Zn6MoWN8 (Pm)

Zn6MoWN8 was derived from Zn3MoN4 (Pmn21) by replacing 50% of the Mo by W in an ordered pattern.

VASP relaxed the cell in r2SCAN, with PBE PAW potentials (N, Zn, Mo_sv, W_sv), a 520 eV cutoff, Gaussian smearing of 0.02 eV. That geometry also served for the hybrid HSE06@PBE (GPAW). A copy was also relaxed with PBEsol (GPAW).

Computing times, on virtual CPUs of a shared AMD EPYC server
Method | k-points | One run
r2SCAN (VASP) | 4×4×5 | not given
r2SCAN (GPAW) | 4×4×5 | 68 min on 8 CPUs
PBEsol (GPAW) | 4×4×5 | 10 min on 8 CPUs
GLLB-SC (GPAW) | 4×4×5 | 6.3 min on 2 CPUs
HSE06@PBE (GPAW) | 2×3×3 | 6.5 min on 4 CPUs
One run is the wall time to compute the 16-atom cell from scratch, at fixed geometry with those k-points, plus any analysis of its bands, orbitals and charges, which differs between methods.

Spin-orbit coupling is left out of the properties listed below, though the crystal holds W.

The crystal is monoclinic (Pm). Its primitive cell in extended XYZ format, in Å:
16
Lattice="6.5153 0 0 0 5.6385 -0.0012 0 -0.0012 5.3107" pbc="T T T"
N 4.97 4.661 0.601
N 4.797 0.979 3.258
N 1.546 4.661 0.601
N 1.718 0.979 3.258
N 0 2.006 0.6
N 3.258 3.623 3.256
N 0 3.783 3.083
N 3.258 1.856 0.416
Zn 1.643 4.696 3.877
Zn 1.625 0.945 1.223
Zn 4.873 4.696 3.877
Zn 4.89 0.945 1.223
Zn 0 1.873 3.873
Zn 3.258 3.758 1.22
W 0 3.777 1.218
Mo 3.258 1.861 3.872

Property | r2SCAN | HSE06@PBE | PBEsol
Band gap (eV) | 2.53 | 3.68 | 2.20
Formation energy (eV/atom) | −0.418 | n/a | −0.297
Volume per atom (Å³) | 12.19 | n/a | 11.97
Harmonic-mean electron mass (m_e) | 1.495 | n/a | 1.453
Harmonic-mean hole mass (m_e) | 1.40 | n/a | 1.40

In r2SCAN the gap is indirect; the valence edge is mainly N p and Zn d; the conduction edge is mainly Mo d.

At 0 K, the machine-learned potential SevenNet-l3i5 finds no imaginary vibration in a supercell of 32 atoms.